Computed properties of MgCd7S5Se3 (P3m1)

MgCd7S5Se3 was modelled from MgZn7S5Se3 (P3m1; itself made from ZnS by substitution) by replacing Zn by Cd.

How was it computed?
The geometry is from r2SCAN (VASP, 500 eV cutoff) under symmetry constraints. Single-point runs followed with the hybrid HSE06 (VASP). Values from PBEsol (VASP) follow a separate relaxation.

Computing times, on virtual CPUs of a shared Intel Xeon server
Method | k-points | One run
r2SCAN (VASP) | 7×7×1 | 5 min on 8 CPUs
PBEsol (VASP) | 7×7×1 | 2.6 min on 2 CPUs
HSE06 (VASP) | 8×8×1 | 29 min on 16 CPUs
One run is the wall time to compute the 16-atom cell from scratch, at fixed geometry with those k-points, plus any analysis of its bands, orbitals and charges, which differs between methods. HSE06 (VASP) takes its exact exchange from every second k-point along each axis.

The formation energy's elemental references include the S8 molecule.

Where are the atoms?
Trigonal, P3m1 (No. 156), with a = 4.213 Å, c = 27.491 Å
Mg 1a (0, 0, 0.0023)
S 1b (1/3, 2/3, 0.2138), 1b (1/3, 2/3, 0.8459), 1b (1/3, 2/3, 0.4686), 1c (2/3, 1/3, 0.7235), 1a (0, 0, 0.0912)
Cd 1b (1/3, 2/3, 0.7531), 1b (1/3, 2/3, 0.1210), 1c (2/3, 1/3, 0.8755), 1c (2/3, 1/3, 0.2434), 1b (1/3, 2/3, 0.3760), 1a (0, 0, 0.4982), 1c (2/3, 1/3, 0.6309)
Se 1a (0, 0, 0.5948), 1c (2/3, 1/3, 0.9723), 1c (2/3, 1/3, 0.3400)

What does the calculation predict?
Property | Method and value
Band gap (eV) | r2SCAN gives 1.26, HSE06 gives 1.80, PBEsol gives 0.73
Formation energy (eV/atom) | r2SCAN gives −0.868, PBEsol gives −0.678
Volume per atom (Å³) | r2SCAN gives 26.41, PBEsol gives 25.83
Harmonic-mean electron mass (m_e) | r2SCAN gives 0.147, PBEsol gives 0.103

In r2SCAN the gap is direct; the valence edge is mainly Se p; the conduction edge is mainly Cd s and S s.

What is known of its stability?
At 0 K, the machine-learned potential SevenNet-0 finds no imaginary vibration in a supercell of 64 atoms.